Relaxed structures: ScZr4In

In ScZr4In, every Sc atom was replaced by Li, Lu or Hf. Each began in the structure of ScZr4In, and the atoms and the lattice relaxed within its symmetry.

ScZr4In (Cmmm), relaxed in vdW-DF3-opt2 (Quantum ESPRESSO):
{"group": "Cmmm", "cell": {"a": 4.398, "b": 14.202, "c": 4.291}, "sites": [["In", "2c", 0, 0.5, 0.5], ["Sc", "2a", 0, 0, 0], ["Zr", "4i", 0, 0.3333, 0], ["Zr", "4j", 0, 0.1712, 0.5]]}

ScZr4In (Cmmm), relaxed in r2SCAN+SOC (our DFT code):
{"group": "Cmmm", "cell": {"a": 4.445, "b": 14.393, "c": 4.316}, "sites": [["In", "2c", 0, 0.5, 0.5], ["Sc", "2a", 0, 0, 0], ["Zr", "4i", 0, 0.3327, 0], ["Zr", "4j", 0, 0.1729, 0.5]]}

ScZr4In (Cmmm), relaxed in HSE12s+SOC (our DFT code):
{"group": "Cmmm", "cell": {"a": 4.467, "b": 14.537, "c": 4.311}, "sites": [["In", "2c", 0, 0.5, 0.5], ["Sc", "2a", 0, 0, 0], ["Zr", "4i", 0, 0.3313, 0], ["Zr", "4j", 0, 0.1759, 0.5]]}

ScZr4In (Cmmm), relaxed in HSE06 (our DFT code):
{"group": "Cmmm", "cell": {"a": 4.466, "b": 14.541, "c": 4.292}, "sites": [["In", "2c", 0, 0.5, 0.5], ["Sc", "2a", 0, 0, 0], ["Zr", "4i", 0, 0.3315, 0], ["Zr", "4j", 0, 0.1762, 0.5]]}

ScZr4In (Cmmm), relaxed in rev-vdW-DF2 (CP2K):
{"group": "Cmmm", "cell": {"a": 4.422, "b": 14.275, "c": 4.333}, "sites": [["In", "2c", 0, 0.5, 0.5], ["Sc", "2a", 0, 0, 0], ["Zr", "4i", 0, 0.3331, 0], ["Zr", "4j", 0, 0.1707, 0.5]]}

LiZr4In (Cmmm), relaxed in PBEsol (our DFT code):
{"group": "Cmmm", "cell": {"a": 4.221, "b": 14.111, "c": 4.239}, "sites": [["In", "2c", 0, 0.5, 0.5], ["Li", "2a", 0, 0, 0], ["Zr", "4i", 0, 0.3299, 0], ["Zr", "4j", 0, 0.1675, 0.5]]}

LiZr4In (Cmmm), relaxed in r2SCAN+SOC (our DFT code):
{"group": "Cmmm", "cell": {"a": 4.307, "b": 14.122, "c": 4.343}, "sites": [["In", "2c", 0, 0.5, 0.5], ["Li", "2a", 0, 0, 0], ["Zr", "4i", 0, 0.3294, 0], ["Zr", "4j", 0, 0.1679, 0.5]]}

LiZr4In (Cmmm), relaxed in HSE12s+SOC (our DFT code):
{"group": "Cmmm", "cell": {"a": 4.343, "b": 14.039, "c": 4.404}, "sites": [["In", "2c", 0, 0.5, 0.5], ["Li", "2a", 0, 0, 0], ["Zr", "4i", 0, 0.3277, 0], ["Zr", "4j", 0, 0.1702, 0.5]]}

LiZr4In (Cmmm), relaxed in HSE06 (our DFT code):
{"group": "Cmmm", "cell": {"a": 4.314, "b": 14.176, "c": 4.383}, "sites": [["In", "2c", 0, 0.5, 0.5], ["Li", "2a", 0, 0, 0], ["Zr", "4i", 0, 0.3269, 0], ["Zr", "4j", 0, 0.1709, 0.5]]}

LuZr4In (Cmmm), relaxed in PBEsol (our DFT code):
{"group": "Cmmm", "cell": {"a": 4.454, "b": 14.19, "c": 4.308}, "sites": [["In", "2c", 0, 0.5, 0.5], ["Lu", "2a", 0, 0, 0], ["Zr", "4i", 0, 0.3316, 0], ["Zr", "4j", 0, 0.1729, 0.5]]}

LuZr4In (Cmmm), relaxed in r2SCAN+SOC (our DFT code):
{"group": "Cmmm", "cell": {"a": 4.517, "b": 14.552, "c": 4.333}, "sites": [["In", "2c", 0, 0.5, 0.5], ["Lu", "2a", 0, 0, 0], ["Zr", "4i", 0, 0.3309, 0], ["Zr", "4j", 0, 0.1752, 0.5]]}

LuZr4In (Cmmm), relaxed in HSE12s+SOC (our DFT code):
{"group": "Cmmm", "cell": {"a": 4.563, "b": 14.747, "c": 4.332}, "sites": [["In", "2c", 0, 0.5, 0.5], ["Lu", "2a", 0, 0, 0], ["Zr", "4i", 0, 0.3281, 0], ["Zr", "4j", 0, 0.1786, 0.5]]}

LuZr4In (Cmmm), relaxed in HSE06 (our DFT code):
{"group": "Cmmm", "cell": {"a": 4.565, "b": 14.752, "c": 4.31}, "sites": [["In", "2c", 0, 0.5, 0.5], ["Lu", "2a", 0, 0, 0], ["Zr", "4i", 0, 0.3284, 0], ["Zr", "4j", 0, 0.179, 0.5]]}

HfZr4In (Cmmm), relaxed in PBEsol (our DFT code):
{"group": "Cmmm", "cell": {"a": 4.398, "b": 13.617, "c": 4.355}, "sites": [["Hf", "2a", 0, 0, 0], ["In", "2c", 0, 0.5, 0.5], ["Zr", "4i", 0, 0.3355, 0], ["Zr", "4j", 0, 0.1652, 0.5]]}

HfZr4In (Cmmm), relaxed in vdW-DF3-opt2 (Quantum ESPRESSO):
{"group": "Cmmm", "cell": {"a": 4.421, "b": 13.677, "c": 4.379}, "sites": [["Hf", "2a", 0, 0, 0], ["In", "2c", 0, 0.5, 0.5], ["Zr", "4i", 0, 0.3356, 0], ["Zr", "4j", 0, 0.1653, 0.5]]}

HfZr4In (Cmmm), relaxed in r2SCAN+SOC (our DFT code):
{"group": "Cmmm", "cell": {"a": 4.455, "b": 13.79, "c": 4.411}, "sites": [["Hf", "2a", 0, 0, 0], ["In", "2c", 0, 0.5, 0.5], ["Zr", "4i", 0, 0.3357, 0], ["Zr", "4j", 0, 0.1655, 0.5]]}

HfZr4In (Cmmm), relaxed in HSE12s+SOC (our DFT code):
{"group": "Cmmm", "cell": {"a": 4.489, "b": 13.771, "c": 4.42}, "sites": [["Hf", "2a", 0, 0, 0], ["In", "2c", 0, 0.5, 0.5], ["Zr", "4i", 0, 0.3348, 0], ["Zr", "4j", 0, 0.167, 0.5]]}

HfZr4In (Cmmm), relaxed in HSE06 (our DFT code):
{"group": "Cmmm", "cell": {"a": 4.484, "b": 13.743, "c": 4.411}, "sites": [["Hf", "2a", 0, 0, 0], ["In", "2c", 0, 0.5, 0.5], ["Zr", "4i", 0, 0.335, 0], ["Zr", "4j", 0, 0.167, 0.5]]}

HfZr4In (Cmmm), relaxed in rev-vdW-DF2 (CP2K):
{"group": "Cmmm", "cell": {"a": 4.438, "b": 13.825, "c": 4.406}, "sites": [["Hf", "2a", 0, 0, 0], ["In", "2c", 0, 0.5, 0.5], ["Zr", "4i", 0, 0.3355, 0], ["Zr", "4j", 0, 0.1654, 0.5]]}
